Trigonal IrNi3Sn4 from first principles

This crystal was built from CoNi3Si4 (R3; itself made from NiSi by substitution) by replacing Si by Sn, then replacing Co by Ir.

Method
GPAW relaxed the cell in PBE, with GPAW's PBE PAW data sets, plane waves to 650 eV, Gaussian smearing of 0.1 eV. A copy was also relaxed with the machine-learned potential PET-OMat-S and LDA (VASP).

Computing times, on virtual CPUs of a shared server
Method | k-points | One run
PBE (GPAW) | 7×7×7 | 1.9 min on 6 CPUs
LDA (VASP) | 7×7×7 | not given
r2SCAN (VASP) | 7×7×7 | not given
PET-OMat-S | n/a | under 1 s on 1 CPU
One run is the wall time to compute the 8-atom cell from scratch, at fixed geometry with those k-points, plus any analysis of its bands, orbitals and charges, which differs between methods.

An atom moved by 1.0 Å as the cell relaxed, so its bonds may not be those that it was built with. The cell's proportions changed by 35% as it relaxed. A machine-learned potential finds that this structure, once disturbed, distorts and gains at least 57 meV per atom. The density of states is a broadened average over interpolated bands, and can be 20% or more from the value at the Fermi level itself. The properties listed below are for a state with no moment on Ni.

Structure
data_IrNi3Sn4
_symmetry_space_group_name_H-M 'R3m'
_symmetry_Int_Tables_number 160
_cell_length_a 8.107
_cell_length_b 8.107
_cell_length_c 7.37
_cell_angle_alpha 90
_cell_angle_beta 90
_cell_angle_gamma 120
loop_
_atom_site_label
_atom_site_fract_x
_atom_site_fract_y
_atom_site_fract_z
Sn1 0.0597 0.5298 0.2575
Sn2 0 0 0.2361
Ir1 0 0 0.8642
Ni1 0.1649 0.3297 0.0425

Properties
Property | PBE | PET-OMat-S | LDA
Formation energy (eV/atom) | −0.105 | −0.103 | −0.167
Volume per atom (Å³) | 17.48 | 17.49 | 16.41
Density of states at E_F (states/eV per atom) | 0.46 | n/a | 0.41

It has no band gap in PBE.

Stability
At 0 K, PET-OMat-S finds it unstable, with imaginary vibration at the zone centre (down to 78i cm⁻¹).